Tetragonal Ti4VN4 from first principles

The starting structure is a calculated one from the Alexandria database (agm006043519).

How was it computed?
Structure relaxed by r2SCAN in our DFT code. Also run on that structure: the hybrid HSE06 (our DFT code). Relaxed separately: PBEsol (our DFT code) and the machine-learned potential SevenNet-l3i5.

Computing times, on virtual CPUs of a shared AMD EPYC server
Method | k-points | One run
r2SCAN (our DFT code) | 8×8×8 | 36 s on 1 CPU
r2SCAN (VASP) | 8×8×8 | not given
PBEsol (our DFT code) | 8×8×8 | 27 s on 1 CPU
TM (VASP) | 8×8×8 | not given
r2SCAN+D3(BJ) (our DFT code) | 8×8×8 | 44 s on 1 CPU
HSE06 (our DFT code) | 8×8×8 | 42 s on 6 CPUs
SevenNet-l3i5 | n/a | under 1 s on 1 CPU
PBEsol+DMFT (w2dynamics) | 10×10×10 | not given
One run is the wall time to compute the 9-atom cell from scratch, at fixed geometry with those k-points, plus any analysis of its bands, orbitals and charges, which differs between methods. DMFT's k-points and times are for primitive cells, which can have fewer atoms, and one run covers its bands and all the iterations of its loop.

HSE06 tends to make a metal's bands too wide and its moments too large, so a GGA is often nearer to measurement. The density of states is a broadened average over interpolated bands, and can be 20% or more from the value at the Fermi level itself.

Where are the atoms?
data_Ti4VN4
_symmetry_space_group_name_H-M 'I4/m'
_symmetry_Int_Tables_number 87
_cell_length_a 6.564
_cell_length_b 6.564
_cell_length_c 4.25
_cell_angle_alpha 90
_cell_angle_beta 90
_cell_angle_gamma 90
loop_
_atom_site_label
_atom_site_fract_x
_atom_site_fract_y
_atom_site_fract_z
N1 0.2971 0.0991 0
Ti1 0.1937 0.3945 0
V1 0 0 0

What is known of its stability?
At 0 K, PBEsol finds no imaginary vibration at the zone centre.

What does the calculation predict?
Formation energy (eV/atom): r2SCAN gives −1.724, PBEsol gives −1.723, SevenNet-l3i5 gives −1.576
Volume per atom (Å³): r2SCAN gives 10.17, PBEsol gives 9.98, SevenNet-l3i5 gives 10.38
Bulk modulus (GPa): PBEsol gives 256, SevenNet-l3i5 gives 240
Density of states at E_F (states/eV per atom): r2SCAN gives 0.43, HSE06 gives 0.32, PBEsol gives 0.47
Shear modulus (GPa): PBEsol gives 164, SevenNet-l3i5 gives 125
Debye temperature from elasticity (K): PBEsol gives 837, SevenNet-l3i5 gives 738
Highest phonon at Γ (cm⁻¹): PBEsol gives 674, SevenNet-l3i5 gives 599

It has no band gap in r2SCAN, and the states at the Fermi level are mainly Ti d and V d. It has none in HSE06 either. Dynamical mean-field theory (PBEsol+DMFT in w2dynamics; U = 4.6 eV and J = 0.57 eV on Ti d; U = 5.8 eV and J = 0.64 eV on V d; a static U of 6 eV on N p) describes the paramagnet at 600 K. Such results depend on U and J, and some true Mott insulators stay metals. The paramagnet is a Fermi liquid. It has a mass enhancement of 1.4 and no large unscreened d moment.